Relaxed structures: K4CdAs2

In K4CdAs2, one K atom in 16 (10-fold site) was replaced by Ca, Sr or Ba. All runs used one cell of 28 atoms, in which the atoms and the lattice relaxed.

Ca substituting for K (10-fold site) in K4CdAs2 (R-3m), 1 in 16, relaxed in r2SCAN (VASP):
{"group": "R3m", "cell": {"a": 11.507, "c": 27.401}, "sites": [["As", "3a", 0, 0, 0.084], ["As", "3a", 0, 0, 0.9007], ["As", "9b", 0.0005, 0.5002, 0.9121], ["As", "9b", 0.1812, 0.3624, 0.4275], ["Ca", "3a", 0, 0, 0.7928], ["Cd", "3a", 0, 0, 0.9926], ["Cd", "9b", 0.1676, 0.3353, 0.3363], ["K", "3a", 0, 0, 0.2072], ["K", "3a", 0, 0, 0.3949], ["K", "3a", 0, 0, 0.6138], ["K", "9b", 0.0044, 0.5022, 0.7923], ["K", "9b", 0.0063, 0.5032, 0.2112], ["K", "9b", 0.1671, 0.3341, 0.9372], ["K", "9b", 0.1696, 0.3391, 0.7214]]}

Ca substituting for K (10-fold site) in K4CdAs2 (R-3m), 1 in 16, relaxed in PBEsol (VASP):
{"group": "R3m", "cell": {"a": 11.413, "c": 27.194}, "sites": [["As", "3a", 0, 0, 0.0843], ["As", "3a", 0, 0, 0.9003], ["As", "9b", 0.0009, 0.5004, 0.9117], ["As", "9b", 0.181, 0.3621, 0.4279], ["Ca", "3a", 0, 0, 0.7925], ["Cd", "3a", 0, 0, 0.9925], ["Cd", "9b", 0.168, 0.336, 0.3362], ["K", "3a", 0, 0, 0.2073], ["K", "3a", 0, 0, 0.3937], ["K", "3a", 0, 0, 0.6137], ["K", "9b", 0.004, 0.502, 0.7921], ["K", "9b", 0.0062, 0.5031, 0.2113], ["K", "9b", 0.1671, 0.3342, 0.9377], ["K", "9b", 0.1695, 0.3391, 0.7216]]}

Sr substituting for K (10-fold site) in K4CdAs2 (R-3m), 1 in 16, relaxed in r2SCAN (VASP):
{"group": "R3m", "cell": {"a": 11.535, "c": 27.611}, "sites": [["As", "3a", 0, 0, 0.0854], ["As", "3a", 0, 0, 0.9037], ["As", "9b", 0.0004, 0.5002, 0.9121], ["As", "9b", 0.1766, 0.3532, 0.4264], ["Cd", "3a", 0, 0, 0.9947], ["Cd", "9b", 0.1677, 0.3353, 0.3356], ["K", "3a", 0, 0, 0.2075], ["K", "3a", 0, 0, 0.3946], ["K", "3a", 0, 0, 0.612], ["K", "9b", 0.004, 0.502, 0.7927], ["K", "9b", 0.0075, 0.5038, 0.2109], ["K", "9b", 0.1672, 0.3344, 0.9381], ["K", "9b", 0.1704, 0.3409, 0.7208], ["Sr", "3a", 0, 0, 0.7923]]}

Sr substituting for K (10-fold site) in K4CdAs2 (R-3m), 1 in 16, relaxed in PBEsol (VASP):
{"group": "R3m", "cell": {"a": 11.439, "c": 27.4}, "sites": [["As", "3a", 0, 0, 0.0857], ["As", "3a", 0, 0, 0.9032], ["As", "9b", 0.0007, 0.5003, 0.9117], ["As", "9b", 0.1765, 0.3529, 0.4268], ["Cd", "3a", 0, 0, 0.9946], ["Cd", "9b", 0.168, 0.3359, 0.3356], ["K", "3a", 0, 0, 0.2075], ["K", "3a", 0, 0, 0.3937], ["K", "3a", 0, 0, 0.6121], ["K", "9b", 0.0037, 0.5018, 0.7925], ["K", "9b", 0.0073, 0.5037, 0.211], ["K", "9b", 0.1672, 0.3345, 0.9385], ["K", "9b", 0.1704, 0.3408, 0.7209], ["Sr", "3a", 0, 0, 0.792]]}

Ba substituting for K (10-fold site) in K4CdAs2 (R-3m), 1 in 16, relaxed in r2SCAN (VASP):
{"group": "R3m", "cell": {"a": 11.571, "c": 27.793}, "sites": [["As", "3a", 0, 0, 0.0867], ["As", "3a", 0, 0, 0.9063], ["As", "9b", 0.0004, 0.5002, 0.912], ["As", "9b", 0.1719, 0.3438, 0.4253], ["Ba", "3a", 0, 0, 0.7918], ["Cd", "3a", 0, 0, 0.9967], ["Cd", "9b", 0.168, 0.3361, 0.335], ["K", "3a", 0, 0, 0.2075], ["K", "3a", 0, 0, 0.3932], ["K", "3a", 0, 0, 0.6104], ["K", "9b", 0.0027, 0.5013, 0.7929], ["K", "9b", 0.0086, 0.5043, 0.2107], ["K", "9b", 0.1673, 0.3346, 0.9392], ["K", "9b", 0.1711, 0.3422, 0.7207]]}

Ba substituting for K (10-fold site) in K4CdAs2 (R-3m), 1 in 16, relaxed in PBEsol (VASP):
{"group": "R3m", "cell": {"a": 11.471, "c": 27.571}, "sites": [["As", "3a", 0, 0, 0.0869], ["As", "3a", 0, 0, 0.9056], ["As", "9b", 0.0006, 0.5003, 0.9116], ["As", "9b", 0.1722, 0.3444, 0.4257], ["Ba", "3a", 0, 0, 0.7918], ["Cd", "3a", 0, 0, 0.9964], ["Cd", "9b", 0.1681, 0.3362, 0.335], ["K", "3a", 0, 0, 0.2076], ["K", "3a", 0, 0, 0.3929], ["K", "3a", 0, 0, 0.6109], ["K", "9b", 0.0028, 0.5014, 0.7926], ["K", "9b", 0.0086, 0.5043, 0.2108], ["K", "9b", 0.1673, 0.3347, 0.9394], ["K", "9b", 0.171, 0.342, 0.7208]]}
